Relaxed structures: TeO2

The amount of P in TeO2 was varied, by putting it in place of one O atom (next to 1 Te) in cells of 24 and 12 atoms. In each cell the atoms and the lattice relaxed.

P substituting for O (next to 1 Te) in TeO2 (P212121), 6.25% P, spin-polarized, relaxed in r2SCAN:
24
Lattice="-4.5465 5.0275 -0.0889 -4.4581 -4.9546 0.0852 -4.4989 -0.1051 8.9613" pbc="T T T"
O -3.319 -1.666 0.289
O -3.291 3.319 0.306
Te -5.026 2.734 0.815
Te -5.081 -2.209 0.867
P -7.738 1.323 1.901
O -3.875 1.331 2.001
O -5.322 3.768 2.343
O -5.336 -1.141 2.384
Te -4.044 0.187 3.472
Te -8.561 -0.041 3.759
O -10.298 0.676 4.139
O -5.749 0.592 4.21
O -7.965 -3.239 4.876
O -8.021 1.575 4.989
Te -6.277 2.2 5.429
Te -6.219 -2.754 5.455
O -7.52 3.63 6.449
O -7.416 -1.292 6.517
O -10.589 1.24 6.905
O -5.949 1.214 6.968
Te -11.764 -0.191 8.002
Te -7.237 -0.233 8.033
O -10.017 -0.674 8.55
O -5.517 -0.756 8.657

P substituting for O (next to 1 Te) in TeO2 (P212121), 6.25% P, spin-polarized, relaxed in PBEsol:
24
Lattice="-4.4239 5.0926 -0.0909 -4.3332 -5.0148 0.0716 -4.3595 -0.0983 8.7002" pbc="T T T"
O -3.197 -1.713 0.307
O -3.172 3.353 0.304
Te -5.011 -2.262 0.825
Te -4.947 2.734 0.78
P -7.504 1.288 1.731
O -3.731 1.238 1.821
O -5.218 -1.253 2.407
O -5.193 3.678 2.389
Te -3.877 0.177 3.374
Te -8.252 -0.058 3.649
O -10.025 0.679 3.984
O -5.619 0.615 4.07
O -7.754 -3.229 4.691
O -7.825 1.645 4.814
Te -5.968 -2.763 5.265
Te -6.054 2.279 5.256
O -7.348 3.764 6.166
O -7.2 -1.223 6.254
O -5.758 1.333 6.842
O -10.267 1.358 6.775
Te -11.48 -0.166 7.774
Te -7.077 -0.213 7.821
O -9.692 -0.68 8.264
O -5.32 -0.717 8.445

P substituting for O (next to 1 Te) in TeO2 (P212121), 6.25% P, spin-polarized, relaxed in HSE06:
24
Lattice="-4.5987 5.0935 -0.0898 -4.4957 -5.0073 0.0821 -4.5396 -0.0964 9.0639" pbc="T T T"
O -3.352 -1.677 0.287
O -3.33 3.362 0.316
Te -5.053 2.816 0.85
Te -5.098 -2.176 0.887
P -7.85 1.387 1.926
O -3.961 1.421 2.059
O -5.335 3.889 2.337
O -5.33 -1.092 2.381
Te -4.116 0.258 3.502
Te -8.677 0.032 3.788
O -5.81 0.64 4.235
O -10.404 0.723 4.176
O -8.041 -3.259 4.921
O -8.098 1.61 5.032
Te -6.311 -2.817 5.534
Te -6.366 2.194 5.506
O -7.444 -1.357 6.624
O -7.545 3.612 6.58
O -10.754 1.2 6.942
O -6.045 1.162 7.004
Te -7.264 -0.274 8.111
Te -11.85 -0.228 8.093
O -5.563 -0.781 8.748
O -10.114 -0.666 8.663

P substituting for O (next to 1 Te) in TeO2 (P212121), 12.5% P, spin-polarized, relaxed in r2SCAN:
12
Lattice="4.4946 -0.055 -0.003 -0.0669 4.9844 -0.2341 -0.0105 -0.3685 9.3729" pbc="T T T"
O 1.159 3.317 0.059
Te 3.899 2.743 0.663
O 3.582 4.005 2.022
P 1.209 1.506 2.18
Te 0.326 4.803 3.573
O 3.16 0.209 4.491
O 0.922 1.237 5.259
Te 2.672 1.863 5.676
O 1.455 3.348 6.635
O 2.956 0.918 7.248
Te 1.679 4.458 8.114
O 3.418 3.942 8.659

P substituting for O (next to 1 Te) in TeO2 (P212121), 12.5% P, spin-polarized, relaxed in PBEsol (doubtful: it relaxed to a cell whose proportions differ from the given one's by over 8%):
12
Lattice="4.3613 -0.0583 0.0175 -0.0675 5.1582 -0.1915 0.0331 -0.3251 8.8524" pbc="T T T"
O 1.148 3.451 0.163
Te 3.701 2.765 0.654
P 1.205 1.292 1.773
O 3.43 3.781 2.232
Te 0.409 4.968 3.449
O 3.071 0.358 4.192
O 0.901 1.474 4.863
Te 2.686 2.055 5.335
O 1.452 3.62 6.211
O 2.892 1.144 6.957
Te 1.608 4.689 7.759
O 3.391 4.208 8.292
